Relaxed structures: Mg2SnGeO6

In Mg2SnGeO6, every Sn atom was replaced by Si or Ti. Each began in the structure of Mg2SnGeO6, and the atoms and the lattice relaxed within its symmetry.

Mg2TiGeO6 (C2/m), relaxed in HSE06 (VASP):
{"group": "C2/m", "cell": {"a": 9.354, "b": 2.836, "c": 7.071, "beta": 93.04}, "sites": [["Ge", "2c", 0, 0, 0.5], ["Mg", "4i", 0.2409, 0.5, 0.7345], ["O", "4i", 0.0857, 0, 0.7478], ["O", "4i", 0.1296, 0.5, 0.4478], ["O", "4i", 0.1308, 0.5, 0.0792], ["Ti", "2a", 0, 0, 0]]}

Mg2TiGeO6 (C2/m), relaxed in PBEsol (Quantum ESPRESSO):
{"group": "C2/m", "cell": {"a": 9.362, "b": 2.845, "c": 7.09, "beta": 92.91}, "sites": [["Ge", "2c", 0, 0, 0.5], ["Mg", "4i", 0.2414, 0.5, 0.7361], ["O", "4i", 0.0857, 0, 0.7486], ["O", "4i", 0.1311, 0.5, 0.4474], ["O", "4i", 0.1314, 0.5, 0.0791], ["Ti", "2a", 0, 0, 0]]}

Mg2TiGeO6 (C2/m), held on the lattice of Mg2SnGeO6, relaxed in HSE06 (VASP):
{"group": "C2/m", "cell": {"a": 9.564, "b": 2.903, "c": 7.197, "beta": 94.32}, "sites": [["Ge", "2c", 0, 0, 0.5], ["Mg", "4i", 0.2359, 0.5, 0.7336], ["O", "4i", 0.0853, 0, 0.75], ["O", "4i", 0.1272, 0.5, 0.4544], ["O", "4i", 0.1277, 0.5, 0.0815], ["Ti", "2a", 0, 0, 0]]}

Mg2TiGeO6 (C2/m), held on the lattice of Mg2SnGeO6, relaxed in PBEsol (Quantum ESPRESSO):
{"group": "C2/m", "cell": {"a": 9.589, "b": 2.917, "c": 7.211, "beta": 93.89}, "sites": [["Ge", "2c", 0, 0, 0.5], ["Mg", "4i", 0.2369, 0.5, 0.735], ["O", "4i", 0.0855, 0, 0.7503], ["O", "4i", 0.1279, 0.5, 0.0807], ["O", "4i", 0.1286, 0.5, 0.453], ["Ti", "2a", 0, 0, 0]]}

Mg2TiGeO6 (C2/m), held on the lattice of Mg2SnGeO6, relaxed in r2SCAN (VASP):
{"group": "C2/m", "cell": {"a": 9.556, "b": 2.908, "c": 7.209, "beta": 94.12}, "sites": [["Ge", "2c", 0, 0, 0.5], ["Mg", "4i", 0.2374, 0.5, 0.7331], ["O", "4i", 0.0862, 0, 0.7493], ["O", "4i", 0.1283, 0.5, 0.453], ["O", "4i", 0.1288, 0.5, 0.0823], ["Ti", "2a", 0, 0, 0]]}
